Relaxed structures: Ni3Fe

A uniaxial stress strained Ni3Fe along [11-20]. Positive strain is tensile. Indices refer to the conventional cell of the ordered crystal (R-3m). On the cubic axes of the simpler crystal in which Fe and Ni aren't told apart, [11-20] is of the type <110>. The atoms and the rest of the lattice relaxed, so that the only stress is the imposed one.

Ni3Fe (R-3m), -2% uniaxial strain along [11-20], spin-polarized, relaxed in PBEsol (VASP):
{"group": "C2/m", "cell": {"a": 4.293, "b": 2.409, "c": 8.195, "beta": 99.33}, "sites": [["Fe", "2a", 0, 0, 0], ["Ni", "2d", 0, 0.5, 0.5], ["Ni", "4i", 0.2498, 0.5, 0.2498]]}

Ni3Fe (R-3m), -1% uniaxial strain along [11-20], spin-polarized, relaxed in PBEsol (VASP):
{"group": "C2/m", "cell": {"a": 4.275, "b": 2.433, "c": 8.191, "beta": 99.65}, "sites": [["Fe", "2a", 0, 0, 0], ["Ni", "2d", 0, 0.5, 0.5], ["Ni", "4i", 0.2498, 0.5, 0.2497]]}

Ni3Fe (R-3m), +1% uniaxial strain along [11-20], spin-polarized, relaxed in PBEsol (VASP):
{"group": "C2/m", "cell": {"a": 4.238, "b": 2.482, "c": 8.183, "beta": 100.32}, "sites": [["Fe", "2a", 0, 0, 0], ["Ni", "2d", 0, 0.5, 0.5], ["Ni", "4i", 0.25, 0.5, 0.2497]]}

Ni3Fe (R-3m), +2% uniaxial strain along [11-20], spin-polarized, relaxed in PBEsol (VASP):
{"group": "C2/m", "cell": {"a": 4.219, "b": 2.507, "c": 8.181, "beta": 100.69}, "sites": [["Fe", "2a", 0, 0, 0], ["Ni", "2d", 0, 0.5, 0.5], ["Ni", "4i", 0.2498, 0.5, 0.2498]]}

Ni3Fe (R-3m), +2% uniaxial strain along [11-20], other dimensions held, spin-polarized, relaxed in PBEsol (VASP):
{"group": "C2/m", "cell": {"a": 4.257, "b": 2.507, "c": 8.187, "beta": 99.98}, "sites": [["Fe", "2a", 0, 0, 0], ["Ni", "2d", 0, 0.5, 0.5], ["Ni", "4i", 0.25, 0.5, 0.2497]]}
